Relaxed structures: WS2

Biaxial strain was applied to a sheet of WS2 in its plane. Positive strain is tensile. Only the atoms relaxed in the strained cells.

A sheet of WS2, relaxed in WC (Quantum ESPRESSO):
3
Lattice="3.1563 0 0 -1.5781 2.7334 0 0 0 16.1454" pbc="T T F"
S 0 1.822 6.503
W 1.578 0.911 8.073
S 0 1.822 9.643

A sheet of WS2, -2% biaxial strain in its plane, relaxed in WC (Quantum ESPRESSO):
3
Lattice="3.0932 0 0 -1.5466 2.6788 0 0 0 16.1454" pbc="T T F"
S 0 1.786 6.48
W 1.547 0.893 8.073
S 0 1.786 9.666

A sheet of WS2, -2% biaxial strain in its plane, relaxed in r2SCAN (GPAW):
3
Lattice="3.1183 0 0 -1.5592 2.7006 0 0 0 16.1454" pbc="T T F"
S 0 1.8 6.492
W 1.559 0.9 8.073
S 0 1.8 9.654

A sheet of WS2, -1% biaxial strain in its plane, relaxed in WC (Quantum ESPRESSO):
3
Lattice="3.1248 0 0 -1.5624 2.7062 0 0 0 16.1454" pbc="T T F"
S 0 1.804 6.492
W 1.562 0.902 8.073
S 0 1.804 9.654

A sheet of WS2, +1% biaxial strain in its plane, relaxed in WC (Quantum ESPRESSO):
3
Lattice="3.1879 0 0 -1.594 2.7608 0 0 0 16.1454" pbc="T T F"
S 0 1.841 6.515
W 1.594 0.92 8.073
S 0 1.841 9.631

A sheet of WS2, +2% biaxial strain in its plane, relaxed in WC (Quantum ESPRESSO):
3
Lattice="3.2195 0 0 -1.6098 2.7882 0 0 0 16.1454" pbc="T T F"
S 0 1.859 6.526
W 1.61 0.929 8.073
S 0 1.859 9.62

A sheet of WS2, +2% biaxial strain in its plane, relaxed in r2SCAN (GPAW):
3
Lattice="3.2456 0 0 -1.6228 2.8108 0 0 0 16.1454" pbc="T T F"
S 0 1.874 6.535
W 1.623 0.937 8.073
S 0 1.874 9.611
